InGaAlSb3 (Cmc21)

InGaAlSb3 was modelled from InGaAlN3 (Cmc21; itself made from InN by substitution) by replacing N by Sb.

How was it computed?
We optimised the atoms and lattice with plane-wave r2SCAN in our DFT code, keeping the symmetry. We then ran the hybrid HSE06 (our DFT code) on the result.

Computing times, on virtual CPUs of a shared AMD EPYC server
Method | k-points | One run
r2SCAN (our DFT code) | 6×4×6 | 3.1 min on 1 CPU
HSE06 (our DFT code) | 3×2×3 | 66 s on 2 CPUs
PBE0 (our DFT code) | 3×2×3 | 82 s on 2 CPUs
One run is the wall time to compute the 12-atom cell from scratch, at fixed geometry with those k-points, plus any analysis of its bands, orbitals and charges, which differs between methods.

Spin-orbit coupling is left out of the properties listed below, though the crystal holds Sb. For the thermal conductivity, force constants were fitted to randomly displaced supercells, with k-meshes of their own, for the phonons' Boltzmann equation with three-phonon, four-phonon and isotope scattering. The crystal is perfect, ordered and at its 0 K volume, and conduction and scattering by electrons are left out. With r2SCAN or PBEsol, half of about 90 measured crystals came within a fifth and nine in ten within a factor of 2, not counting the softest and most anharmonic, for which no value is given. A random alloy can conduct several times less than an ordered one, and tens of times less if its masses differ widely. A learned potential lacks long-range dipole forces, and is typically 10 to 25% from DFT.

Where are the atoms?
The crystal is orthorhombic (Cmc21). Its primitive cell in extended XYZ format, in Å:
12
Lattice="4.4313 0 0 0 0 7.2975 2.2156 -11.5294 0" pbc="T T T"
Sb 2.216 -6.381 2.71
Sb 4.431 -5.149 6.359
Sb 4.431 -2.708 2.69
Sb 2.216 -1.386 6.505
Sb 4.431 -10.143 2.856
Sb 2.216 -8.821 6.338
Al 4.431 -2.647 0.016
Al 2.216 -8.882 3.665
Ga 2.216 -6.349 0.007
Ga 4.431 -5.181 3.656
In 2.216 -1.318 3.689
In 4.431 -10.211 0.04

What is known of its stability?
At 0 K, r2SCAN finds no imaginary vibration at the zone centre.

What does the calculation predict?
Property | Method and value
Band gap (eV) | r2SCAN gives 0.59, HSE06 gives 0.91
Formation energy (eV/atom) | r2SCAN gives −0.227
Volume per atom (Å³) | r2SCAN gives 31.07
Mean lattice thermal conductivity at 300 K (W/(m K)) | r2SCAN gives 14.4

In r2SCAN the gap is direct; the valence edge is mainly Sb p. PBE0 typically makes a semiconductor's gap 0.5 eV too wide. The hybrid PBE0 in our DFT code disagrees on the band gap, giving 1.52 eV. vdW-DF3-opt2 typically makes a semiconductor's gap 1.2 eV too narrow. VdW-DF3-opt2 in the program Quantum ESPRESSO disagrees on the band gap, giving 0.04 eV.